Relaxed structures: Sc6As5Se

One point defect at a time was put into Sc6As5Se: Se-on-As antisite (site 3 of 3); Sc interstitial. The perfect cell has 36 atoms. Its lattice was held, and the atoms relaxed.

A neutral Se-on-As antisite (site 3 of 3) in Sc6As5Se (C2/m), 36-atom cell, relaxed in r2SCAN:
36
Lattice="-1.1163 -5.8038 -6.3193 -1.1163 5.8038 -6.3193 8.9371 0 -6.319" pbc="T T T"
Sc 4.511 -0.002 -17.396
Sc 6.68 -3.828 -14.17
Sc 6.657 0.003 -14.2
Sc 6.721 3.829 -14.199
As 1.119 -1.925 -12.625
As 4.47 -0.001 -12.638
As 1.114 1.912 -12.643
Sc 2.259 -3.828 -11.107
Sc 5.564 -1.968 -11.077
Sc 2.282 0.003 -11.077
Sc 5.561 1.972 -11.084
Sc 2.218 3.829 -11.078
Se 0.001 -3.864 -9.479
As 6.703 -3.865 -9.48
As 3.348 -1.94 -9.476
Se 0.001 -0.013 -9.479
Se 6.713 0.004 -9.482
As 3.352 1.938 -9.478
As 6.708 3.864 -9.482
Sc 4.494 -3.832 -7.873
Sc 4.429 -0.002 -7.881
Sc 1.139 1.971 -7.879
Sc 4.491 3.836 -7.88
Sc 1.17 -1.938 -7.841
Sc 1.095 5.764 -7.842
As -1.117 -1.925 -6.333
As 5.586 -1.912 -6.319
As 2.24 0.012 -6.307
As 8.932 0.012 -6.332
As -1.112 1.912 -6.315
As 5.586 1.915 -6.319
Sc -0.02 -3.833 -4.759
Sc 0.023 -0.04 -4.796
Sc -0.051 3.866 -4.797
As 1.117 -1.931 -3.16
Se 4.459 0.004 -3.157

A neutral Se-on-As antisite (site 3 of 3) in Sc6As5Se (C2/m), 36-atom cell, relaxed in PBEsol:
36
Lattice="-1.1028 -5.7356 -6.2457 -1.1028 5.7356 -6.2457 8.833 0 -6.246" pbc="T T T"
Sc 4.451 -0.001 -17.191
Sc 6.607 -3.79 -14.015
Sc 6.589 0.002 -14.04
Sc 6.64 3.793 -14.037
As 1.108 -1.903 -12.48
As 4.418 -0.001 -12.492
As 1.103 1.891 -12.495
Sc 2.23 -3.79 -10.969
Sc 5.502 1.941 -10.952
Sc 5.504 -1.939 -10.947
Sc 2.247 0.002 -10.943
Sc 2.197 3.793 -10.946
Se 3.307 -5.733 -9.365
Se 0.002 -3.818 -9.369
As 6.625 -3.819 -9.37
As 3.311 -1.917 -9.365
Se 0.002 -0.01 -9.369
Se 6.633 0.003 -9.372
As 3.314 1.916 -9.368
As 6.628 3.819 -9.372
Sc 4.437 -3.795 -7.785
Sc 1.147 -1.914 -7.758
Sc 4.386 -0.001 -7.793
Sc 1.122 1.941 -7.789
Sc 4.435 3.797 -7.79
Sc 1.086 5.703 -7.761
As -1.104 -1.903 -6.257
As 8.828 0.011 -6.257
As 5.521 -1.891 -6.246
As 2.214 0.011 -6.235
As -1.1 1.891 -6.242
As 5.521 1.894 -6.246
Sc -0.016 -3.795 -4.702
Sc 0.02 -0.032 -4.73
Sc -0.041 3.821 -4.733
As 1.105 -1.91 -3.123

A neutral Sc interstitial in Sc6As5Se (C2/m), 36-atom cell, relaxed in r2SCAN:
37
Lattice="-1.1163 -5.8038 -6.3193 -1.1163 5.8038 -6.3193 8.9371 0 -6.319" pbc="T T T"
As 5.512 -1.827 -15.84
Sc 3.327 -1.925 -14.184
Sc 6.583 0.079 -14.175
Sc 6.667 3.843 -14.165
As 4.379 -3.829 -12.591
As 7.736 -1.808 -12.61
As 4.432 0.054 -12.622
As 7.786 1.949 -12.622
As 1.155 1.975 -12.577
As 7.766 5.775 -12.624
As 1.13 -1.921 -12.547
Sc 5.561 -5.744 -11.082
Sc 5.508 -1.911 -11.08
Sc 5.506 2.027 -11.082
Sc 2.231 -3.779 -11.032
Sc 2.299 0.044 -11.035
Sc -1.211 2.011 -10.692
Se 3.386 -5.747 -9.472
As 3.402 -1.874 -9.479
Se -0.03 0.039 -9.451
Se 6.651 0.009 -9.508
As 3.325 1.993 -9.463
As 6.59 -3.813 -9.425
Sc 7.406 2.034 -8.008
Sc 1.352 -1.59 -7.941
Sc 4.409 0.078 -7.866
Sc 1.278 5.534 -7.936
Sc 4.471 -3.769 -7.828
Sc 1.14 2.014 -7.844
Sc -0.038 -3.808 -7.111
As 5.555 -1.851 -6.302
As 2.258 0.114 -6.231
Sc 0.011 0.05 -4.764
Sc -0.072 3.857 -4.769
Sc 3.348 -1.902 -4.716
As 1.076 1.987 -3.231
As 1.09 -1.89 -3.129

A neutral Sc interstitial in Sc6As5Se (C2/m), 36-atom cell, relaxed in PBEsol:
37
Lattice="-1.1028 -5.7356 -6.2457 -1.1028 5.7356 -6.2457 8.833 0 -6.246" pbc="T T T"
As 5.446 -1.802 -15.662
Sc 3.288 -1.896 -14.021
Sc 6.512 0.085 -14.025
Sc 6.581 3.798 -14.015
As 7.641 -1.777 -12.473
As 4.38 0.052 -12.475
As 7.695 1.928 -12.478
As 7.666 5.7 -12.486
As 4.325 -3.782 -12.446
As 1.122 -1.908 -12.393
As 1.149 1.952 -12.41
Sc 5.488 -5.671 -10.958
Sc 5.448 -1.886 -10.956
Sc 5.448 1.995 -10.952
Sc 2.216 -3.74 -10.882
Sc 2.266 0.036 -10.894
Sc -1.198 1.981 -10.581
Se 3.357 -5.678 -9.357
As 3.369 -1.854 -9.363
Se 6.572 0.003 -9.405
As 3.288 1.969 -9.351
As 6.502 -3.767 -9.322
Se -0.03 0.036 -9.343
Sc 7.329 2.003 -7.92
Sc 1.33 -1.574 -7.838
Sc 4.367 0.076 -7.778
Sc 1.12 1.984 -7.757
Sc 1.271 5.478 -7.836
Sc 4.409 -3.733 -7.734
Sc -0.035 -3.763 -7.03
As 5.49 -1.832 -6.229
As 2.237 0.12 -6.152
Sc 3.314 -1.866 -4.65
Sc 0.003 0.046 -4.705
Sc -0.068 3.823 -4.712
As 1.063 1.964 -3.204
As 1.077 -1.865 -3.093
